Crystal record: La2Ru3Mn (R-3m)

This crystal was modelled from La2Ru3Co (R-3m) by replacing Co by Mn.

The DFT code relaxed the cell in PBEsol, with the DFT code's soft PAW datasets, plane waves to 420 eV, Gaussian smearing of 0.1 eV. A copy was also relaxed with the machine-learned potential SevenNet-l3i5 and r2SCAN.

Computing times, on virtual CPUs of a shared Intel Xeon server
Method | k-points | One run
PBEsol | 9×9×9 | 92 s on 2 CPUs
r2SCAN | 9×9×9 | 3.5 min on 2 CPUs
SevenNet-l3i5 | n/a | under 1 s on 1 CPU
PBEsol+DMFT (w2dynamics) | 8×8×8 | not given
One run is the wall time to compute the 6-atom cell from scratch, at fixed geometry with those k-points, plus any analysis of its bands, orbitals and charges, which differs between methods. DMFT's k-points and times are for primitive cells, which can have fewer atoms, and one run covers its bands and all the iterations of its loop.

The formation energy's elemental references include antiferromagnetic fcc Mn. The density of states is a broadened average over interpolated bands, and can be 20% or more from the value at the Fermi level itself. Bulk La2Ru3Mn was computed with parallel spins. At its relaxed geometry under PBEsol, the lower of two antiparallel starts ends within 15 meV per magnetic atom, so the true order is left open.

Property | Method and value
Formation energy (eV/atom) | PBEsol gives −0.063, SevenNet-l3i5 gives −0.152, r2SCAN gives −0.170
Spin moment per atom (μB) | PBEsol gives 0.50, r2SCAN gives 0.47
Volume per atom (Å³) | PBEsol gives 18.07, SevenNet-l3i5 gives 18.84, r2SCAN gives 19.02
Bulk modulus (GPa) | PBEsol gives 138
Density of states at E_F (states/eV per atom) | PBEsol gives 1.04, r2SCAN gives 0.80
Shear modulus (GPa) | PBEsol gives 17
Debye temperature from elasticity (K) | PBEsol gives 171
Highest phonon at Γ (cm⁻¹) | PBEsol gives 231, SevenNet-l3i5 gives 149, r2SCAN gives 216

It has no band gap in PBEsol, and the states at the Fermi level are mainly Ru d. Dynamical mean-field theory (PBEsol+DMFT in w2dynamics; U = 6 eV and J = 0.76 eV on Mn d; U = 4.7 eV and J = 0.62 eV on Ru d; no 4f states) describes the paramagnet at 600 K. Such results depend on U and J. The paramagnet is a metal whose carriers scatter off the localised d electrons of Mn, so no mass enhancement is given. It has unscreened d moments of up to 3.2 μB.

At 0 K, PBEsol finds no imaginary vibration at the zone centre, though SevenNet-l3i5 finds it unstable, with imaginary vibration at the zone centre (down to 94i cm⁻¹).

The crystal is trigonal (R-3m). Its primitive cell in extended XYZ format, in Å:
6
Lattice="2.723 1.5721 4.2219 -2.723 1.5721 4.2219 0 -3.1442 4.2219" pbc="T T T"
Mn 0 0 0
Ru 0 -1.572 2.111
Ru 1.361 0.786 2.111
Ru -1.361 0.786 2.111
La 0 0 4.767
La 0 0 7.899